Relaxed structures: In2Al3N5

Biaxial strain was applied to In2Al3N5 in the (0001) plane. Positive strain is tensile. Indices refer to the conventional cell of the ordered crystal (R3m). The atoms and the rest of the lattice relaxed, so that the only stress is the imposed one.

In2Al3N5 (R3m), -1% biaxial strain in the (0001) plane, relaxed in PBEsol (VASP):
{"group": "R3m", "cell": {"a": 3.225, "c": 40.657}, "sites": [["Al", "3a", 0, 0, 0.2023], ["Al", "3a", 0, 0, 0.3997], ["Al", "3a", 0, 0, 0.5969], ["In", "3a", 0, 0, 0.8005], ["In", "3a", 0, 0, 0.9978], ["N", "3a", 0, 0, 0.1566], ["N", "3a", 0, 0, 0.354], ["N", "3a", 0, 0, 0.5505], ["N", "3a", 0, 0, 0.7471], ["N", "3a", 0, 0, 0.9445]]}

In2Al3N5 (R3m), +1% biaxial strain in the (0001) plane, relaxed in PBEsol (VASP):
{"group": "R3m", "cell": {"a": 3.29, "c": 40.265}, "sites": [["Al", "3a", 0, 0, 0.2024], ["Al", "3a", 0, 0, 0.3999], ["Al", "3a", 0, 0, 0.5972], ["In", "3a", 0, 0, 0.801], ["In", "3a", 0, 0, 0.9984], ["N", "3a", 0, 0, 0.1562], ["N", "3a", 0, 0, 0.3536], ["N", "3a", 0, 0, 0.5502], ["N", "3a", 0, 0, 0.7469], ["N", "3a", 0, 0, 0.9444]]}

In2Al3N5 (R3m), +2% biaxial strain in the (0001) plane, relaxed in PBEsol (VASP):
{"group": "R3m", "cell": {"a": 3.323, "c": 40.073}, "sites": [["Al", "3a", 0, 0, 0.2024], ["Al", "3a", 0, 0, 0.4], ["Al", "3a", 0, 0, 0.5973], ["In", "3a", 0, 0, 0.8012], ["In", "3a", 0, 0, 0.9987], ["N", "3a", 0, 0, 0.1559], ["N", "3a", 0, 0, 0.3534], ["N", "3a", 0, 0, 0.55], ["N", "3a", 0, 0, 0.7468], ["N", "3a", 0, 0, 0.9443]]}

In2Al3N5 (R3m), +2% biaxial strain in the (0001) plane, other dimensions held, relaxed in PBEsol (VASP):
{"group": "R3m", "cell": {"a": 3.323, "c": 40.46}, "sites": [["Al", "3a", 0, 0, 0.2023], ["Al", "3a", 0, 0, 0.3999], ["Al", "3a", 0, 0, 0.5972], ["In", "3a", 0, 0, 0.8011], ["In", "3a", 0, 0, 0.9986], ["N", "3a", 0, 0, 0.156], ["N", "3a", 0, 0, 0.3535], ["N", "3a", 0, 0, 0.5501], ["N", "3a", 0, 0, 0.7469], ["N", "3a", 0, 0, 0.9444]]}
